Computed properties of SrCaHgPBi (Cmc21)

SrCaHgPBi was derived from SrCaCdPBi (Cmc21) by replacing Cd by Hg.

How was it computed?
r2SCAN: meta-GGA DFT (VASP), gave the structure
PBEsol: plane-wave DFT (VASP), relaxed for itself
PET-OMat-S: machine-learned potential, relaxed for itself

Computing times, on virtual CPUs of a shared Intel Xeon server
Method | k-points | One run
r2SCAN (VASP) | 7×7×4 | 3.6 min on 12 CPUs
PBEsol (VASP) | 7×7×4 | 2.5 min on 4 CPUs
PET-OMat-S | n/a | under 1 s on 1 CPU
One run is the wall time to compute the 10-atom cell from scratch, at fixed geometry with those k-points, plus any analysis of its bands, orbitals and charges, which differs between methods.

The formation energy's elemental references include orthorhombic P. The density of states is a broadened average over interpolated bands, and can be 20% or more from the value at the Fermi level itself.

Where are the atoms?
data_SrCaHgPBi
_symmetry_space_group_name_H-M 'Cmc21'
_symmetry_Int_Tables_number 36
_cell_length_a 4.527
_cell_length_b 16.447
_cell_length_c 7.761
_cell_angle_alpha 90
_cell_angle_beta 90
_cell_angle_gamma 90
loop_
_atom_site_label
_atom_site_fract_x
_atom_site_fract_y
_atom_site_fract_z
P1 0 0.1619 0.1302
Ca1 0 0.0258 0.9098
Sr1 0 0.2331 0.4865
Hg1 0 0.5903 0.2364
Bi1 0 0.4126 0.132

What is known of its stability?
At 0 K, PET-OMat-S finds no imaginary vibration in a supercell of 80 atoms.

What does the calculation predict?
Method | Formation energy (eV/atom) | Volume per atom (Å³) | Bulk modulus (GPa) | Density of states at E_F (states/eV per atom)
r2SCAN | −0.898 | 28.89 | n/a | 0.03
PBEsol | −0.806 | 27.78 | n/a | 0.04
PET-OMat-S | −0.734 | 29.38 | 37 | n/a

It has no band gap in r2SCAN, and the states at the Fermi level are mainly Bi p.